Relaxed structures: MnCoO4

In MnCoO4, one Mn atom in 6 was replaced by Cr, Fe or Tc. All runs used one cell of 36 atoms, in which the atoms and the lattice relaxed.

MnCoO4 (C2/m), spin-polarized, relaxed in rVV10 (doubtful):
{"group": "C2/m", "cell": {"a": 9.948, "b": 2.865, "c": 4.954, "beta": 119.76}, "sites": [["Co", "2a", 0, 0, 0], ["Mn", "2d", 0, 0.5, 0.5], ["O", "4i", 0.1089, 0.5, 0.9447], ["O", "4i", 0.1108, 0, 0.4424]]}

MnCoO4 (C2/m), spin-polarized, relaxed in HSE06+D3(BJ):
{"group": "C2/m", "cell": {"a": 10.197, "b": 2.818, "c": 4.848, "beta": 118.04}, "sites": [["Co", "2a", 0, 0, 0], ["Mn", "2d", 0, 0.5, 0.5], ["O", "4i", 0.1032, 0.5, 0.9392], ["O", "4i", 0.1037, 0, 0.4326]]}

Cr substituting for Mn in MnCoO4 (C2/m), 1 in 6, spin-polarized, relaxed in r2SCAN+D3(BJ):
{"group": "C2/m", "cell": {"a": 10.162, "b": 8.499, "c": 9.746, "beta": 118.84}, "sites": [["Co", "4i", 0.0008, 0.5, 0.2512], ["Co", "8j", 0.0005, 0.1663, 0.2491], ["Cr", "2c", 0, 0, 0.5], ["Mn", "2a", 0, 0, 0], ["Mn", "4g", 0, 0.3334, 0], ["Mn", "4h", 0, 0.3338, 0.5], ["O", "4i", 0.106, 0, 0.3801], ["O", "4i", 0.1062, 0.5, 0.1381], ["O", "4i", 0.1065, 0.5, 0.6383], ["O", "4i", 0.1065, 0, 0.8868], ["O", "8j", 0.1048, 0.3331, 0.8837], ["O", "8j", 0.1049, 0.1663, 0.6388], ["O", "8j", 0.1064, 0.3343, 0.3859], ["O", "8j", 0.1066, 0.1669, 0.1379]]}

Cr substituting for Mn in MnCoO4 (C2/m), 1 in 6, spin-polarized, relaxed in rVV10 (doubtful):
{"group": "C2/m", "cell": {"a": 9.969, "b": 8.598, "c": 9.901, "beta": 119.9}, "sites": [["Co", "4i", 0.001, 0.5, 0.7507], ["Co", "8j", 0.0003, 0.1671, 0.7501], ["Cr", "2c", 0, 0, 0.5], ["Mn", "2a", 0, 0, 0], ["Mn", "4g", 0, 0.3329, 0], ["Mn", "4h", 0, 0.3338, 0.5], ["O", "4i", 0.1078, 0, 0.3883], ["O", "4i", 0.1092, 0, 0.8872], ["O", "4i", 0.1103, 0.5, 0.1396], ["O", "4i", 0.1112, 0.5, 0.6393], ["O", "8j", 0.1085, 0.3336, 0.3863], ["O", "8j", 0.1092, 0.3328, 0.8867], ["O", "8j", 0.1107, 0.1667, 0.1399], ["O", "8j", 0.1116, 0.1657, 0.6394]]}

Cr substituting for Mn in MnCoO4 (C2/m), 1 in 6, spin-polarized, relaxed in HSE06+D3(BJ):
{"group": "C2/m", "cell": {"a": 10.226, "b": 8.45, "c": 9.716, "beta": 118.55}, "sites": [["Co", "4i", 0.0002, 0.5, 0.2502], ["Co", "8j", 0.0004, 0.1664, 0.2495], ["Cr", "2c", 0, 0, 0.5], ["Mn", "2a", 0, 0, 0], ["Mn", "4g", 0, 0.3335, 0], ["Mn", "4h", 0, 0.3335, 0.5], ["O", "4i", 0.1036, 0, 0.8843], ["O", "4i", 0.1038, 0.5, 0.6371], ["O", "4i", 0.1039, 0.5, 0.1373], ["O", "4i", 0.1041, 0, 0.3807], ["O", "8j", 0.103, 0.3335, 0.8834], ["O", "8j", 0.1033, 0.1666, 0.6378], ["O", "8j", 0.1036, 0.3337, 0.3839], ["O", "8j", 0.104, 0.1668, 0.1369]]}

Fe substituting for Mn in MnCoO4 (C2/m), 1 in 6, spin-polarized, relaxed in r2SCAN+D3(BJ) (doubtful):
{"group": "C2/m", "cell": {"a": 10.104, "b": 8.47, "c": 9.729, "beta": 118.87}, "sites": [["Co", "4i", 0.0016, 0.5, 0.7514], ["Co", "8j", 0.0015, 0.1663, 0.7507], ["Fe", "2c", 0, 0, 0.5], ["Mn", "2a", 0, 0, 0], ["Mn", "4g", 0, 0.3327, 0], ["Mn", "4h", 0, 0.3336, 0.5], ["O", "4i", 0.1045, 0, 0.3886], ["O", "4i", 0.1054, 0, 0.884], ["O", "4i", 0.1067, 0.5, 0.1388], ["O", "4i", 0.1081, 0.5, 0.6376], ["O", "8j", 0.1037, 0.3326, 0.3834], ["O", "8j", 0.106, 0.1668, 0.1389], ["O", "8j", 0.107, 0.3325, 0.8856], ["O", "8j", 0.1074, 0.1637, 0.6365]]}

Fe substituting for Mn in MnCoO4 (C2/m), 1 in 6, spin-polarized, relaxed in rVV10 (doubtful):
{"group": "C2/m", "cell": {"a": 9.95, "b": 8.589, "c": 9.902, "beta": 119.82}, "sites": [["Co", "4i", 0.001, 0.5, 0.2509], ["Co", "8j", 0.0016, 0.1666, 0.2507], ["Fe", "2a", 0, 0, 0], ["Mn", "2c", 0, 0, 0.5], ["Mn", "4g", 0, 0.3337, 0], ["Mn", "4h", 0, "1/3", 0.5], ["O", "4i", 0.1074, 0, 0.8891], ["O", "4i", 0.1095, 0, 0.3868], ["O", "4i", 0.1108, 0.5, 0.6394], ["O", "4i", 0.1114, 0.5, 0.1389], ["O", "8j", 0.1076, 0.3333, 0.8855], ["O", "8j", 0.1099, 0.3328, 0.3869], ["O", "8j", 0.1104, 0.1666, 0.6399], ["O", "8j", 0.1113, 0.164, 0.1383]]}

Tc substituting for Mn in MnCoO4 (C2/m), 1 in 6, spin-polarized, relaxed in r2SCAN+D3(BJ):
{"group": "C2/m", "cell": {"a": 10.158, "b": 8.511, "c": 9.756, "beta": 119.05}, "sites": [["Co", "4i", 0.0037, 0.5, 0.7538], ["Co", "8j", 0.0041, 0.1683, 0.7548], ["Mn", "2a", 0, 0, 0], ["Mn", "4g", 0, 0.3325, 0], ["Mn", "4h", 0, 0.3379, 0.5], ["O", "4i", 0.1052, 0, 0.8844], ["O", "4i", 0.1058, 0.5, 0.1391], ["O", "4i", 0.1075, 0, 0.3894], ["O", "4i", 0.109, 0.5, 0.6371], ["O", "8j", 0.1014, 0.3341, 0.3814], ["O", "8j", 0.106, 0.1672, 0.1384], ["O", "8j", 0.1085, 0.3332, 0.888], ["O", "8j", 0.112, 0.1683, 0.6391], ["Tc", "2c", 0, 0, 0.5]]}

Tc substituting for Mn in MnCoO4 (C2/m), 1 in 6, spin-polarized, relaxed in rVV10 (doubtful):
{"group": "C2/m", "cell": {"a": 10.0, "b": 8.657, "c": 9.947, "beta": 119.94}, "sites": [["Co", "4i", 0.0029, 0.5, 0.7527], ["Co", "8j", 0.0016, 0.1689, 0.7534], ["Mn", "2a", 0, 0, 0], ["Mn", "4g", 0, 0.3335, 0], ["Mn", "4h", 0, 0.338, 0.5], ["O", "4i", 0.1086, 0, 0.8878], ["O", "4i", 0.1092, 0.5, 0.1393], ["O", "4i", 0.1108, 0, 0.3869], ["O", "4i", 0.1118, 0.5, 0.6388], ["O", "8j", 0.1059, 0.3343, 0.3845], ["O", "8j", 0.1096, 0.1674, 0.1391], ["O", "8j", 0.1099, 0.333, 0.8883], ["O", "8j", 0.115, 0.1694, 0.6419], ["Tc", "2c", 0, 0, 0.5]]}

Tc substituting for Mn in MnCoO4 (C2/m), 1 in 6, spin-polarized, relaxed in HSE06+D3(BJ):
{"group": "C2/m", "cell": {"a": 10.222, "b": 8.483, "c": 9.73, "beta": 118.91}, "sites": [["Co", "4i", 0.0038, 0.5, 0.7536], ["Co", "8j", 0.0067, 0.1698, 0.7549], ["Mn", "2a", 0, 0, 0], ["Mn", "4g", 0, 0.3322, 0], ["Mn", "4h", 0, 0.3375, 0.5], ["O", "4i", 0.1003, 0, 0.8796], ["O", "4i", 0.103, 0.5, 0.1384], ["O", "4i", 0.1054, 0, 0.3933], ["O", "4i", 0.1068, 0.5, 0.6371], ["O", "8j", 0.0992, 0.3343, 0.38], ["O", "8j", 0.1029, 0.1668, 0.1372], ["O", "8j", 0.1075, 0.334, 0.8881], ["O", "8j", 0.1113, 0.1707, 0.6374], ["Tc", "2c", 0, 0, 0.5]]}
